Relaxed structures: Nb4IrPd3Si4

In Nb4IrPd3Si4, one Nb atom in 8 (site 3 of 4) was replaced by Zr, Mo or Ta. All runs used one cell of 24 atoms, in which the atoms and the lattice relaxed.

Zr substituting for Nb (site 3 of 4) in Nb4IrPd3Si4 (Pm), 1 in 8, relaxed in r2SCAN:
24
Lattice="6.4663 3.7925 -0.0059 -6.4663 3.7925 0.0059 -0.0069 3.7925 7.4057" pbc="T T T"
Pd 0.954 1.896 0.467
Pd 0.988 5.689 0.464
Si -1.506 5.689 0.924
Si -1.518 1.896 0.974
Nb -3.399 3.793 1.29
Nb 3.067 3.792 1.285
Nb -0.203 3.824 2.458
Nb -0.203 7.553 2.458
Si -4.754 5.689 2.752
Si 1.723 5.689 2.783
Pd -2.303 5.689 3.234
Pd 4.18 5.689 3.262
Ir 2.281 3.787 4.129
Ir 2.281 7.591 4.129
Si -1.772 3.821 4.644
Si -1.772 7.556 4.644
Nb 0.187 5.689 4.924
Zr 0.182 9.481 4.975
Nb -3.065 5.689 6.148
Nb 3.376 5.689 6.124
Si -4.919 7.611 6.46
Si 1.548 7.559 6.454
Pd -0.951 7.571 6.946
Pd 5.515 7.599 6.94

Zr substituting for Nb (site 3 of 4) in Nb4IrPd3Si4 (Pm), 1 in 8, relaxed in PBEsol:
24
Lattice="6.4142 3.7818 -0.0051 -6.4142 3.7818 0.0051 -0.006 3.7818 7.3703" pbc="T T T"
Pd 0.947 1.891 0.457
Pd 0.973 5.673 0.458
Si -1.504 5.673 0.917
Si -1.511 1.891 0.966
Nb -3.377 3.78 1.292
Nb 3.037 3.783 1.287
Nb -0.199 3.806 2.439
Nb -0.199 7.539 2.439
Si -4.72 5.673 2.735
Si 1.7 5.673 2.764
Pd -2.277 5.673 3.22
Pd 4.148 5.673 3.249
Ir 2.261 3.777 4.109
Ir 2.261 7.569 4.109
Si -1.746 3.809 4.623
Si -1.746 7.536 4.623
Nb 0.191 5.673 4.91
Zr 0.184 9.454 4.954
Nb -3.038 5.673 6.111
Nb 3.354 5.673 6.086
Si 1.538 7.541 6.429
Si -4.876 7.586 6.434
Pd -0.944 7.549 6.92
Pd 5.47 7.578 6.914

Zr substituting for Nb (site 3 of 4) in Nb4IrPd3Si4 (Pm), 1 in 8, relaxed in HSE06:
24
Lattice="6.4582 3.7725 -0.0049 -6.4582 3.7725 0.0049 -0.0059 3.7725 7.379" pbc="T T T"
Pd 0.948 1.886 0.468
Pd 1.005 5.659 0.466
Si -1.491 5.659 0.93
Si -1.52 1.886 0.975
Nb -3.389 3.787 1.284
Nb 3.069 3.758 1.279
Nb -0.205 3.813 2.457
Nb -0.205 7.505 2.457
Si -4.757 5.659 2.739
Si 1.72 5.659 2.775
Pd -2.308 5.659 3.232
Pd 4.171 5.659 3.252
Ir 2.289 3.765 4.107
Ir 2.289 7.552 4.107
Si -1.766 3.8 4.628
Si -1.766 7.517 4.628
Nb 0.188 5.659 4.897
Zr 0.185 9.431 4.951
Nb -3.063 5.659 6.126
Nb 3.362 5.659 6.107
Si 1.545 7.517 6.423
Si -4.913 7.573 6.428
Pd -0.956 7.533 6.92
Pd 5.502 7.557 6.915

Mo substituting for Nb (site 3 of 4) in Nb4IrPd3Si4 (Pm), 1 in 8, relaxed in r2SCAN:
24
Lattice="6.4265 3.7667 -0.0312 -6.4265 3.7667 0.0312 -0.0363 3.7667 7.3871" pbc="T T T"
Pd 0.961 1.883 0.49
Pd 0.964 5.65 0.486
Si -1.498 1.883 0.938
Si -1.49 5.65 0.967
Nb 3.044 3.755 1.241
Nb -3.382 3.778 1.272
Nb -0.205 3.769 2.502
Nb -0.205 7.531 2.502
Si -4.734 5.65 2.834
Si 1.712 5.65 2.75
Pd 4.157 5.65 3.219
Pd -2.286 5.65 3.264
Ir 2.266 3.782 4.109
Ir 2.266 7.518 4.109
Si -1.744 3.752 4.664
Si -1.744 7.548 4.664
Nb 0.182 5.65 4.898
Mo 0.202 9.417 4.865
Nb -3.126 5.65 6.126
Nb 3.32 5.65 6.134
Si -4.986 7.514 6.421
Si 1.441 7.552 6.389
Pd -0.989 7.536 6.917
Pd 5.437 7.531 6.886

Mo substituting for Nb (site 3 of 4) in Nb4IrPd3Si4 (Pm), 1 in 8, relaxed in PBEsol:
24
Lattice="6.3713 3.763 -0.0268 -6.3713 3.763 0.0268 -0.0311 3.763 7.3486" pbc="T T T"
Pd 0.95 1.882 0.48
Pd 0.954 5.645 0.472
Si -1.495 1.882 0.93
Si -1.486 5.645 0.957
Nb 3.013 3.752 1.249
Nb -3.358 3.774 1.276
Nb -0.199 3.768 2.476
Nb -0.199 7.521 2.476
Si 1.693 5.645 2.732
Si -4.702 5.645 2.81
Pd -2.263 5.645 3.247
Pd 4.127 5.645 3.206
Ir 2.246 3.777 4.091
Ir 2.246 7.513 4.091
Si -1.714 3.748 4.636
Si -1.714 7.541 4.636
Nb 0.186 5.645 4.881
Mo 0.203 9.408 4.855
Nb -3.089 5.645 6.081
Nb 3.3 5.645 6.091
Si -4.93 7.51 6.395
Si 1.441 7.542 6.368
Pd -0.978 7.529 6.888
Pd 5.394 7.524 6.861

Mo substituting for Nb (site 3 of 4) in Nb4IrPd3Si4 (Pm), 1 in 8, relaxed in HSE06:
24
Lattice="6.4236 3.7406 -0.0339 -6.4236 3.7406 0.0339 -0.0395 3.7406 7.3691" pbc="T T T"
Pd 0.97 1.87 0.491
Pd 0.968 5.611 0.497
Si -1.49 1.87 0.944
Si -1.483 5.611 0.971
Nb 3.05 3.731 1.229
Nb -3.373 3.75 1.262
Nb -0.21 3.733 2.512
Nb -0.21 7.489 2.512
Si 1.706 5.611 2.741
Si -4.725 5.611 2.822
Pd 4.146 5.611 3.219
Pd -2.285 5.611 3.261
Ir 2.27 3.756 4.089
Ir 2.27 7.466 4.089
Si -1.749 3.727 4.66
Si -1.749 7.495 4.66
Mo 0.208 9.351 4.831
Nb 0.185 5.611 4.877
Nb -3.141 5.611 6.119
Nb 3.307 5.611 6.128
Si -4.996 7.458 6.397
Si 1.428 7.505 6.363
Pd -0.998 7.482 6.895
Pd 5.426 7.48 6.861

Ta substituting for Nb (site 3 of 4) in Nb4IrPd3Si4 (Pm), 1 in 8, relaxed in r2SCAN:
24
Lattice="6.4449 3.7698 -0.0167 -6.4449 3.7698 0.0167 -0.0195 3.7698 7.3944" pbc="T T T"
Pd 0.966 1.885 0.47
Pd 0.965 5.655 0.472
Si -1.499 1.885 0.949
Si -1.504 5.655 0.957
Nb -3.389 3.767 1.278
Nb 3.056 3.773 1.261
Nb -0.203 3.764 2.493
Nb -0.203 7.545 2.493
Si -4.728 5.655 2.77
Si 1.711 5.655 2.767
Pd 4.16 5.655 3.239
Pd -2.281 5.655 3.257
Ir 2.268 3.763 4.12
Ir 2.268 7.546 4.12
Si -1.756 3.768 4.658
Si -1.756 7.541 4.658
Nb 0.188 5.655 4.912
Ta 0.193 9.424 4.903
Nb -3.089 5.655 6.144
Nb 3.35 5.655 6.123
Si -4.953 7.539 6.435
Si 1.492 7.541 6.419
Pd -0.967 7.548 6.925
Pd 5.478 7.531 6.909

Ta substituting for Nb (site 3 of 4) in Nb4IrPd3Si4 (Pm), 1 in 8, relaxed in PBEsol:
24
Lattice="6.3925 3.7638 -0.0145 -6.3925 3.7638 0.0145 -0.0169 3.7638 7.3575" pbc="T T T"
Pd 0.955 1.882 0.46
Pd 0.953 5.646 0.462
Si -1.496 1.882 0.942
Si -1.501 5.646 0.947
Nb -3.366 3.76 1.281
Nb 3.026 3.768 1.267
Nb -0.198 3.758 2.469
Nb -0.198 7.534 2.469
Si -4.694 5.646 2.748
Si 1.69 5.646 2.749
Pd -2.257 5.646 3.24
Pd 4.131 5.646 3.227
Ir 2.247 3.757 4.1
Ir 2.247 7.535 4.1
Si -1.731 3.764 4.634
Si -1.731 7.528 4.634
Nb 0.19 5.646 4.896
Ta 0.195 9.41 4.887
Nb -3.058 5.646 6.103
Nb 3.329 5.646 6.083
Si -4.903 7.528 6.411
Si 1.49 7.528 6.397
Pd -0.957 7.535 6.898
Pd 5.435 7.52 6.884

Ta substituting for Nb (site 3 of 4) in Nb4IrPd3Si4 (Pm), 1 in 8, relaxed in HSE06:
24
Lattice="6.4427 3.7474 -0.0156 -6.4427 3.7474 0.0156 -0.0182 3.7474 7.3719" pbc="T T T"
Pd 0.973 1.874 0.478
Pd 0.975 5.621 0.477
Si -1.492 1.874 0.952
Si -1.495 5.621 0.959
Nb -3.379 3.745 1.269
Nb 3.063 3.749 1.253
Nb -0.207 3.746 2.495
Nb -0.207 7.496 2.495
Si -4.727 5.621 2.758
Si 1.71 5.621 2.756
Pd 4.155 5.621 3.237
Pd -2.286 5.621 3.253
Ir 2.276 3.741 4.097
Ir 2.276 7.501 4.097
Si -1.755 3.748 4.646
Si -1.755 7.495 4.646
Nb 0.193 5.621 4.887
Ta 0.197 9.368 4.881
Nb -3.098 5.621 6.132
Nb 3.337 5.621 6.111
Si -4.955 7.497 6.408
Si 1.488 7.493 6.393
Pd -0.974 7.503 6.899
Pd 5.469 7.486 6.883
